Tetragonal BaY4Ca from first principles

BaY4Ca was derived from BaSr4Ca (P4/mmm) by replacing Sr by Y.

We optimised the atoms and lattice with plane-wave PBEsol in our DFT code, keeping the symmetry. For comparison we relaxed it with the hybrid HSE06 (our DFT code), the machine-learned potential SevenNet-0 and r2SCAN (our DFT code).

Computing times, on virtual CPUs of a shared AMD EPYC server
Method | k-points | One run
PBEsol (our DFT code) | 8×8×3 | 32 s on 1 CPU
r2SCAN (our DFT code) | 8×8×3 | 34 s on 1 CPU
SCAN+rVV10 (VASP) | 8×8×3 | not given
HSE06 (our DFT code) | 7×7×3 | 76 s on 4 CPUs
HSEsol (our DFT code) | 7×7×3 | 70 s on 4 CPUs
SevenNet-0 | n/a | under 1 s on 1 CPU
One run is the wall time to compute the 6-atom cell from scratch, at fixed geometry with those k-points, plus any analysis of its bands, orbitals and charges, which differs between methods.

The cell's proportions changed by 50% as it relaxed. HSE06 tends to make a metal's bands too wide and its moments too large, so a GGA is often nearer to measurement. The density of states is a broadened average over interpolated bands, and can be 20% or more from the value at the Fermi level itself.

The crystal is tetragonal (P4/mmm). Its primitive cell in extended XYZ format, in Å:
6
Lattice="3.6496 0 0 0 3.6496 0 0 0 15.8573" pbc="T T T"
Ca 1.825 1.825 7.929
Y 0 0 5.254
Y 0 0 10.603
Y 1.825 1.825 2.981
Y 1.825 1.825 12.876
Ba 0 0 0

Formation energy (eV/atom): PBEsol gives 0.124, HSE06 gives 0.159, SevenNet-0 gives 0.112, r2SCAN gives 0.153
Volume per atom (Å³): PBEsol gives 35.20, HSE06 gives 39.07, SevenNet-0 gives 37.90, r2SCAN gives 38.30
Bulk modulus (GPa): PBEsol gives 27, SevenNet-0 gives 26, r2SCAN gives 25
Density of states at E_F (states/eV per atom): PBEsol gives 1.78, HSE06 gives 1.58, r2SCAN gives 1.91
Shear modulus (GPa): PBEsol gives 14, SevenNet-0 gives 7, r2SCAN gives 8
Debye temperature from elasticity (K): PBEsol gives 184, SevenNet-0 gives 133, r2SCAN gives 147

It has no band gap in PBEsol, and the states at the Fermi level are mainly Y d. It has none in HSE06 or HSEsol either.

At 0 K, PBEsol finds no imaginary vibration at the zone centre, though HSE06 finds a vibration that is very soft or unstable. In PBEsol it is unstable against its elements.